Relaxed structures: RhAl

In RhAl, every Rh atom was replaced by Co or Ir. Each began in the structure of RhAl, and the atoms and the lattice relaxed within its symmetry.

CoAl (Pm-3m), held on the lattice of RhAl, spin-polarized, relaxed in r2SCAN (VASP):
{"group": "Pm-3m", "cell": {"a": 2.978}, "sites": [["Al", "1a", 0, 0, 0], ["Co", "1b", 0.5, 0.5, 0.5]]}
